Relaxed structures: NbWS4

One point defect at a time was put into NbWS4: Nb vacancy; Li interstitial. The perfect cell has 24 atoms. Its lattice was held, and the atoms relaxed.

A neutral Li interstitial in NbWS4 (P-6m2), 24-atom cell, relaxed in PBE+D3(BJ) (GPAW):
{"group": "P3m1", "cell": {"a": 6.448, "c": 11.987}, "sites": [["Li", "1a", 0, 0, 0.2616], ["Nb", "1b", "1/3", "2/3", 0.5067], ["Nb", "3d", 0.3367, 0.1683, 0.5044], ["S", "1b", "1/3", "2/3", 0.1246], ["S", "1b", "1/3", "2/3", 0.8648], ["S", "1c", "2/3", "1/3", 0.3699], ["S", "1c", "2/3", "1/3", 0.637], ["S", "3d", 0.1658, 0.3316, 0.6364], ["S", "3d", 0.1699, 0.3399, 0.3724], ["S", "3d", 0.3336, 0.1668, 0.8653], ["S", "3d", 0.3349, 0.1675, 0.1233], ["W", "1c", "2/3", "1/3", 0.9946], ["W", "3d", 0.1673, 0.3346, 0.9944]]}
